Relaxed structures from a DFT study of I on Se's site in InSe (R3m)

They can include metastable forms and reference structures, such as a clean host or a free molecule. Learned potentials proposed many of the starting structures, and made any amorphous part.

A periodic cell (IIn24Se23, charge -1), relaxed in HSE06:
48
Lattice="-8.0384 2.3205 -8.4174 -2.0096 -8.1217 -8.4174 -10.048 1.1602 8.4174" pbc="T T T"
In -10.031 -5.73 -14.119
Se -9.972 -3.42 -12.89
Se -11.983 -2.445 -9.758
I -10.051 -5.947 -9.688
Se -6.068 -5.809 -9.653
Se -8.036 -2.357 -9.665
In -16.101 -4.661 -8.489
In -13.983 -1.208 -8.514
In -10.071 -1.213 -8.424
In -12.177 -4.623 -8.313
In -7.954 -4.604 -8.295
In -16.068 -4.596 -5.715
In -3.977 -4.628 -5.67
In -5.997 -1.122 -5.671
In -14.061 -1.038 -5.746
In -10.069 -1.153 -5.633
In -12.039 -4.573 -5.523
In -8.055 -4.587 -5.506
Se -16.052 -2.266 -4.515
Se -10.02 1.202 -4.45
Se -14.1 -5.789 -4.421
Se -5.988 -5.784 -4.4
Se -4.004 -2.305 -4.423
Se -12.083 -2.246 -4.357
Se -8 -2.216 -4.373
Se -14.068 1.215 -4.403
Se -6.011 1.208 -4.448
Se -10.049 -5.542 -4.122
Se -12.205 -4.748 -1.413
Se -5.981 -1.216 -1.362
Se -8.038 -4.667 -1.305
Se -14.086 -1.175 -1.289
Se -10.081 -1.195 -1.349
Se -2.044 -1.228 -1.282
Se -16.098 2.297 -1.314
Se -12.048 2.281 -1.258
In -10.193 -3.568 -0.177
In -0.046 -0.045 -0.06
In -14.07 -3.501 -0.035
In -12.022 -0.074 -0.036
In -4.079 -0.06 -0.032
In -16.07 -0.004 -0.032
In -8.047 -1.294 0.495
In -9.941 -3.345 2.584
In -12.018 -0.004 2.747
In -8.027 0.35 2.744
In -4.045 0.013 2.75
Se -10.021 -1.128 3.996

A periodic cell (IIn24Se23, charge +1), relaxed in DD-RSH-CAM:
48
Lattice="-8.0384 2.3205 -8.4174 -2.0096 -8.1217 -8.4174 -10.048 1.1602 8.4174" pbc="T T T"
In -10.04 -5.816 -14.113
Se -10.039 -3.504 -12.841
I -10.048 -5.818 -9.714
Se -6.005 -5.814 -9.74
Se -12.067 -2.327 -9.737
Se -8.028 -2.317 -9.741
In -16.114 -4.646 -8.476
In -10.049 -1.185 -8.461
In -7.792 -4.513 -8.354
In -12.31 -4.525 -8.346
In -4.01 -4.653 -5.668
In -16.074 -4.648 -5.67
In -10.038 -1.185 -5.661
In -6.018 -1.162 -5.67
In -12.088 -4.636 -5.557
In -7.99 -4.634 -5.566
In -14.049 -1.172 -5.64
Se -14.095 -5.826 -4.369
Se -10.034 -5.81 -4.406
Se -5.987 -5.824 -4.368
Se -16.063 -2.334 -4.406
Se -12.037 -2.308 -4.359
Se -8.017 -2.3 -4.377
Se -4.02 -2.336 -4.408
Se -14.031 1.138 -4.364
Se -10.036 1.146 -4.432
Se -6.023 1.154 -4.419
Se -12.057 -4.668 -1.326
Se -8.032 -4.641 -1.302
Se -14.069 -1.168 -1.305
Se -10.073 -1.192 -1.31
Se -6.034 -1.177 -1.301
Se -2.038 -1.19 -1.307
Se -16.088 2.319 -1.337
Se -12.088 2.3 -1.316
In -14.038 -3.492 -0.056
In -16.068 0.02 -0.057
In -10.066 -3.527 -0.048
In -6.023 -3.493 -0.033
In -12.071 -0.016 -0.033
In -4.024 -0.007 -0.038
In -8.063 -0.294 0.088
In -10.036 -3.495 2.756
In -12.059 -0.013 2.77
In -4.018 -0.002 2.76
In -8.045 -0.052 2.877
Se -10.077 -1.198 4.058
In -10.067 1.132 8.345

A periodic cell (IIn24Se23, net moment 1 μB), relaxed in DD-RSH-CAM:
48
Lattice="-8.0384 2.3205 -8.4174 -2.0096 -8.1217 -8.4174 -10.048 1.1602 8.4174" pbc="T T T"
In -10.038 -5.773 -14.113
Se -10.012 -3.472 -12.842
I -10.049 -5.932 -9.655
Se -6.027 -5.801 -9.701
Se -12.042 -2.378 -9.74
Se -8.041 -2.343 -9.707
In -16.109 -4.656 -8.491
In -10.066 -1.197 -8.447
In -12.235 -4.573 -8.338
In -7.878 -4.566 -8.332
In -16.072 -4.618 -5.693
In -3.989 -4.641 -5.663
In -14.062 -1.097 -5.703
In -6.018 -1.135 -5.668
In -10.053 -1.16 -5.644
In -12.073 -4.603 -5.546
In -8.018 -4.604 -5.541
Se -16.063 -2.292 -4.467
Se -14.101 -5.808 -4.391
Se -5.988 -5.802 -4.383
Se -12.067 -2.273 -4.368
Se -8.014 -2.258 -4.368
Se -4.017 -2.315 -4.423
Se -10.029 1.181 -4.434
Se -6.018 1.19 -4.431
Se -10.043 -5.693 -4.286
Se -14.03 1.163 -4.348
Se -12.101 -4.682 -1.36
Se -10.1 -1.18 -1.361
Se -5.97 -1.18 -1.384
Se -8.036 -4.668 -1.335
Se -14.074 -1.17 -1.294
Se -2.034 -1.199 -1.287
Se -16.097 2.303 -1.328
Se -12.067 2.305 -1.298
In -10.078 -3.518 -0.11
In -6.025 -3.481 -0.083
In -14.041 -3.495 -0.046
In -16.075 0.001 -0.049
In -12.049 -0.026 -0.041
In -4.046 -0.021 -0.039
In -8.034 -0.856 0.274
In -10.022 -3.436 2.686
In -12.038 -0.003 2.759
In -4.032 0.008 2.761
In -8.03 0.08 2.886
Se -10.068 -1.177 4.05
In -10.071 1.144 8.346

A periodic cell (IIn24Se23, charge -1), relaxed in DD-RSH-CAM:
48
Lattice="-8.0384 2.3205 -8.4174 -2.0096 -8.1217 -8.4174 -10.048 1.1602 8.4174" pbc="T T T"
In -10.03 -5.729 -14.11
Se -9.97 -3.419 -12.881
Se -11.983 -2.446 -9.77
I -10.052 -5.955 -9.699
Se -6.07 -5.809 -9.663
Se -8.036 -2.359 -9.675
In -16.101 -4.662 -8.498
In -13.982 -1.209 -8.523
In -10.072 -1.213 -8.434
In -12.174 -4.624 -8.321
In -7.958 -4.607 -8.304
In -16.068 -4.596 -5.707
In -3.976 -4.628 -5.661
In -5.997 -1.122 -5.662
In -14.061 -1.039 -5.739
In -10.069 -1.153 -5.623
In -12.039 -4.574 -5.514
In -8.055 -4.588 -5.497
Se -16.051 -2.266 -4.506
Se -14.101 -5.79 -4.411
Se -5.987 -5.784 -4.39
Se -4.004 -2.306 -4.413
Se -8 -2.217 -4.363
Se -14.069 1.216 -4.394
Se -10.02 1.203 -4.441
Se -6.011 1.208 -4.438
Se -12.084 -2.246 -4.347
Se -10.048 -5.546 -4.112
Se -12.204 -4.747 -1.424
Se -10.077 -1.193 -1.357
Se -5.986 -1.214 -1.369
Se -8.039 -4.667 -1.314
Se -14.085 -1.175 -1.298
Se -2.046 -1.228 -1.291
Se -16.099 2.297 -1.324
Se -12.047 2.281 -1.268
In -10.193 -3.568 -0.185
In -0.047 -0.044 -0.069
In -14.07 -3.502 -0.044
In -12.021 -0.073 -0.045
In -4.08 -0.059 -0.04
In -16.071 -0.004 -0.041
In -8.048 -1.281 0.486
In -9.94 -3.345 2.591
In -12.018 -0.004 2.756
In -4.044 0.014 2.759
In -8.026 0.349 2.758
Se -10.019 -1.127 4.005
